Relaxed structures: Fe5WSi4

Films of Fe5WSi4 with (110) faces were cut to different thicknesses. Each has the bulk's composition, and bare surfaces. Indices refer to the conventional cell of the ordered crystal (P4/mmm). The in-plane lattice was held at the bulk's, and all atoms relaxed.

The (110) surface of Fe5WSi4 (P4/mmm), 3.8 Å film, spin-polarized, relaxed in PBEsol:
20
Lattice="14.4568 0 0 0 3.8426 0 0 0 14.9213" pbc="T T F"
W 0 1.921 6.341
Si 2.763 1.921 6.28
Si 11.694 1.921 6.28
Si 5.555 1.921 6.515
Si 8.902 1.921 6.515
Fe 1.432 0 6.591
Fe 4.133 0 6.57
Fe 10.324 0 6.57
Fe 13.025 0 6.591
Fe 7.228 0 6.665
Fe 1.432 1.921 8.33
Fe 7.228 1.921 8.256
Fe 13.025 1.921 8.33
Si 5.555 0 8.406
Si 8.902 0 8.406
Fe 4.133 1.921 8.351
Fe 10.324 1.921 8.351
W 0 0 8.58
Si 2.763 0 8.642
Si 11.694 0 8.642

The (110) surface of Fe5WSi4 (P4/mmm), 5.8 Å film, relaxed in PBEsol:
30
Lattice="14.4568 0 0 0 3.8426 0 0 0 16.8427" pbc="T T F"
Si 3.02 1.921 6.37
Si 11.437 1.921 6.37
Fe 4.451 0 6.541
Fe 10.006 0 6.541
W 0 1.921 6.544
Si 5.824 1.921 6.462
Si 8.632 1.921 6.462
Fe 1.711 0 6.58
Fe 7.228 0 6.551
Fe 12.745 0 6.58
W 0 0 8.421
Si 3.09 0 8.421
Si 5.835 0 8.421
Si 8.621 0 8.421
Si 11.367 0 8.421
Fe 1.702 1.921 8.421
Fe 4.434 1.921 8.421
Fe 7.228 1.921 8.421
Fe 10.023 1.921 8.421
Fe 12.755 1.921 8.421
Fe 1.711 0 10.263
Fe 4.451 0 10.301
Fe 7.228 0 10.292
Fe 10.006 0 10.301
Fe 12.745 0 10.263
W 0 1.921 10.299
Si 5.824 1.921 10.381
Si 8.632 1.921 10.381
Si 3.02 1.921 10.472
Si 11.437 1.921 10.472

The (110) surface of Fe5WSi4 (P4/mmm), 7.7 Å film, relaxed in PBEsol:
40
Lattice="14.4568 0 0 0 3.8426 0 0 0 18.764" pbc="T T F"
Si 3.026 1.921 6.361
Si 5.844 1.921 6.432
Si 8.613 1.921 6.432
Si 11.431 1.921 6.361
Fe 4.456 0 6.529
Fe 7.228 0 6.539
Fe 10.001 0 6.529
Fe 1.703 0 6.575
Fe 12.754 0 6.575
W 0 1.921 6.616
Si 3.106 0 8.4
Si 5.847 0 8.399
Si 8.61 0 8.399
Si 11.351 0 8.4
Fe 1.764 1.921 8.423
Fe 4.481 1.921 8.437
Fe 7.228 1.921 8.448
Fe 9.976 1.921 8.437
Fe 12.693 1.921 8.423
W 0 0 8.463
Fe 1.764 0 10.341
Fe 4.481 0 10.327
Fe 7.228 0 10.316
Fe 9.976 0 10.327
Fe 12.693 0 10.341
W 0 1.921 10.301
Si 3.106 1.921 10.364
Si 5.847 1.921 10.365
Si 8.61 1.921 10.365
Si 11.351 1.921 10.364
W 0 0 12.149
Fe 1.703 1.921 12.19
Fe 4.456 1.921 12.236
Fe 7.228 1.921 12.226
Fe 10.001 1.921 12.236
Fe 12.754 1.921 12.19
Si 5.844 0 12.332
Si 8.613 0 12.332
Si 3.026 0 12.403
Si 11.431 0 12.403
